MgCdAlGa3Se8 (R3m)

MgCdAlGa3Se8 was modelled from Mg2InGa3O8 (R-3m; itself made from MgGa2O4 by substitution) by replacing 50% of the Mg by Cd in an ordered pattern, then replacing In by Al, then replacing O by Se.

VASP relaxed the cell in PBEsol, with PBE PAW potentials (Mg, Al, Ga_d, Se, Cd), a 520 eV cutoff, Gaussian smearing of 0.02 eV. That geometry also served for the hybrid HSE06@PBE (GPAW). A copy was also relaxed with the machine-learned potential MACE-MPA-0.

Computing times, on virtual CPUs of a shared server
Method | k-points | One run
PBEsol (VASP) | 4×4×4 | not given
r2SCAN (VASP) | 4×4×4 | not given
HSE06@PBE (GPAW) | 2×2×2 | 2.2 min on 4 CPUs
MACE-MPA-0 | n/a | under 1 s on 1 CPU
One run is the wall time to compute the 14-atom cell from scratch, at fixed geometry with those k-points, plus any analysis of its bands, orbitals and charges, which differs between methods.

The HSE06@PBE k-mesh misses a band edge, which was reached by a step of 0.12 eV along the PBEsol bands.

Band gap (eV): PBEsol gives 0.56, HSE06@PBE gives 1.39
Formation energy (eV/atom): PBEsol gives −0.632, MACE-MPA-0 gives −0.640
Volume per atom (Å³): PBEsol gives 22.86, MACE-MPA-0 gives 23.52
Bulk modulus (GPa): MACE-MPA-0 gives 60
Harmonic-mean electron mass (m_e): PBEsol gives 0.076

In PBEsol the gap is indirect; the valence edge is mainly Se p; the conduction edge is mainly Ga s and Se s.

At 0 K, MACE-MPA-0 finds no imaginary vibration at the zone centre.

data_MgCdAlGa3Se8
_symmetry_space_group_name_H-M 'R3m'
_symmetry_Int_Tables_number 160
_cell_length_a 7.683
_cell_length_b 7.683
_cell_length_c 18.779
_cell_angle_alpha 90
_cell_angle_beta 90
_cell_angle_gamma 120
loop_
_atom_site_label
_atom_site_fract_x
_atom_site_fract_y
_atom_site_fract_z
Se1 0.1512 0.3025 0.0856
Se2 0 0 0.7635
Se3 0.5179 0.0357 0.247
Se4 0 0 0.2382
Cd1 0 0 0.6253
Mg1 0 0 0.3747
Ga1 0.3319 0.166 0.1665
Al1 0 0 0.0008